Relaxed structures: TiRuO4

Hydrostatic pressure was applied to TiRuO4. The atoms and the lattice relaxed at each pressure.

TiRuO4 (P21/c), spin-polarized, unstable to distortion according to a learned potential, relaxed in PBEsol (VASP):
{"group": "P2_1/c", "cell": {"a": 4.846, "b": 4.827, "c": 4.872, "beta": 91.33}, "sites": [["O", "4e", 0.1463, 0.155, 0.6601], ["O", "4e", 0.3507, 0.6562, 0.6536], ["Ru", "2a", 0, 0, 0], ["Ti", "2d", 0.5, 0, 0.5]]}

TiRuO4 (P21/c), at 2.5 GPa, spin-polarized, relaxed in PBEsol (VASP):
{"group": "P2_1/c", "cell": {"a": 4.83, "b": 4.814, "c": 4.858, "beta": 91.29}, "sites": [["O", "4e", 0.1461, 0.1545, 0.6595], ["O", "4e", 0.351, 0.6559, 0.6534], ["Ru", "2a", 0, 0, 0], ["Ti", "2d", 0.5, 0, 0.5]]}

TiRuO4 (P21/c), at 5 GPa, spin-polarized, relaxed in PBEsol (VASP):
{"group": "P2_1/c", "cell": {"a": 4.815, "b": 4.801, "c": 4.844, "beta": 91.26}, "sites": [["O", "4e", 0.146, 0.154, 0.6588], ["O", "4e", 0.3513, 0.6556, 0.6532], ["Ru", "2a", 0, 0, 0], ["Ti", "2d", 0.5, 0, 0.5]]}

TiRuO4 (P21/c), at 10 GPa, spin-polarized, relaxed in PBEsol (VASP):
{"group": "P2_1/c", "cell": {"a": 4.785, "b": 4.777, "c": 4.819, "beta": 91.2}, "sites": [["O", "4e", 0.1456, 0.1532, 0.6577], ["O", "4e", 0.352, 0.6549, 0.6527], ["Ru", "2a", 0, 0, 0], ["Ti", "2d", 0.5, 0, 0.5]]}
